Monoclinic InGaAl2As2Sb2 from first principles

InGaAl2As2Sb2 was derived from GaAlAsSb (Pmm2; itself made from GaSb by substitution) by replacing 50% of the Ga by In in an ordered pattern, then rearranging the As and Sb atoms into a pattern of space group C2.

The geometry is from PBE (VASP, 450 eV cutoff) under symmetry constraints. Single-point runs followed with the hybrid HSE06@PBE (GPAW). Values from the machine-learned potential SevenNet-l3i5 follow a separate relaxation.

Computing times, on virtual CPUs of a shared server
Method | k-points | One run
PBE (VASP) | 4×4×3 | not given
SCAN (GPAW) | 4×4×3 | 22 min on 8 CPUs
HSE06@PBE (GPAW) | 2×2×2 | 3.1 min on 4 CPUs
SevenNet-l3i5 | n/a | under 1 s on 1 CPU
One run is the wall time to compute the 16-atom cell from scratch, at fixed geometry with those k-points, plus any analysis of its bands, orbitals and charges, which differs between methods.

Property | PBE | HSE06@PBE | SevenNet-l3i5
Band gap (eV) | 0.10 | 0.70 | n/a
Formation energy (eV/atom) | −0.235 | n/a | −0.253
Volume per atom (Å³) | 28.16 | n/a | 28.18
Bulk modulus (GPa) | n/a | n/a | 53

The PBE gap is so narrow that the bands may be crossed or inverted.

At 0 K, SevenNet-l3i5 finds no imaginary vibration at the zone centre. In PBE another ordering, of space group Cc, lies 4 meV/atom lower.

data_InGaAl2As2Sb2
_symmetry_space_group_name_H-M 'C2'
_symmetry_Int_Tables_number 5
_cell_length_a 8.62
_cell_length_b 12.113
_cell_length_c 8.629
_cell_angle_alpha 90
_cell_angle_beta 90.04
_cell_angle_gamma 90
loop_
_atom_site_label
_atom_site_fract_x
_atom_site_fract_y
_atom_site_fract_z
Al1 0 0.5136 0
Al2 0 0.9854 0.5
Al3 0 0.0037 0
Al4 0 0.4979 0.5
In1 0.259 0.2499 0.2615
Ga1 0.2589 0.2501 0.7357
As1 0.0119 0.6198 0.2571
Sb1 0.0118 0.1203 0.7415
As2 0.2493 0.3805 0.5109
Sb2 0.2513 0.8791 0.0127

In has 2 As at 2.67 to 2.69 and 2 Sb at 2.81 to 2.84 Å; Ga has 2 As at 2.50 to 2.53 and 2 Sb at 2.65 to 2.68 Å.